Computed properties of NbWIrCu (Pmm2)

The starting structure is that of WIr (Pmma), with 1/2 of the W replaced by Nb and 1/2 of the Ir replaced by Cu in one ordered arrangement.

Our DFT code relaxed the cell in r2SCAN, with our DFT code's soft PAW datasets, plane waves to 500 eV, Gaussian smearing of 0.1 eV. A copy was also relaxed with PBEsol (our DFT code).

Computing times, on virtual CPUs of a shared AMD EPYC server
Method | k-points | One run
r2SCAN (our DFT code) | 14×9×8 | 68 s on 1 CPU
r2SCAN (VASP) | 14×9×8 | not given
PBEsol (our DFT code) | 14×9×8 | 59 s on 1 CPU
r2SCAN+SOC (our DFT code) | 14×9×8 | 3.3 min on 1 CPU
HSE06 (our DFT code) | 11×7×7 | 52 s on 4 CPUs
HISS (our DFT code) | 11×7×7 | 47 s on 4 CPUs
One run is the wall time to compute the 4-atom cell from scratch, at fixed geometry with those k-points, plus any analysis of its bands, orbitals and charges, which differs between methods.

The plasma energy is the unscreened one, from the bands' slopes on the Fermi surface, which was sampled on a fine grid of its own, and not on the k-mesh. It is not the plasmon's energy, which is shifted by transitions between bands. Among metals that have been measured, Drude fits to optical data mostly come within 10% of such values for simple and noble metals. They are up to about 40% lower for transition metals and their compounds, and lower still for strongly correlated ones. The mean over directions is a root mean square. Spin-orbit coupling can matter with Ir and W: in tests on metals with 5d elements, it lowered the plasma energy by 5% typically and 17% at most. The product ρλ of resistivity and mean free path follows from the Fermi surface alone, which was sampled on a fine grid of its own, and not on the k-mesh. It assumes one mean free path λ for all electrons, and gives neither ρ nor λ by itself. The smaller it is, the less resistivity a thin film's or wire's surfaces add. As a guide to real films it is rough: among metals that have been measured, fits to resistivity against thickness match it for some, and are larger for most, at times tenfold. The mean over directions is a harmonic one. Spin-orbit coupling can matter with Ir and W: in tests on W and Pt, it raised ρλ by 10 to 25%.

{"space_group": "Pmm2 (No. 25)", "abc_angstrom": [2.764, 4.446, 4.824], "angles": [90, 90, 90], "sites": [["Cu", "1d", 0.5, 0.5, 0.332], ["Nb", "1a", 0, 0, 0.1791], ["W", "1b", 0, 0.5, 0.8254], ["Ir", "1c", 0.5, 0, 0.6634]]}

At 0 K, PBEsol finds no imaginary vibration in a supercell of 180 atoms.

Property | r2SCAN | PBEsol
Formation energy (eV/atom) | −0.113 | −0.115
Volume per atom (Å³) | 14.82 | 14.60
Drude plasma energy (mean over directions), in eV | 5.14 | 5.12
Resistivity times mean free path, ρλ (mean over directions), in 10⁻¹⁶ Ω m² | 10.1 | 9.8

It has no band gap in r2SCAN, and the states at the Fermi level are mainly W d and Nb d. It has none in HSE06 or HISS either.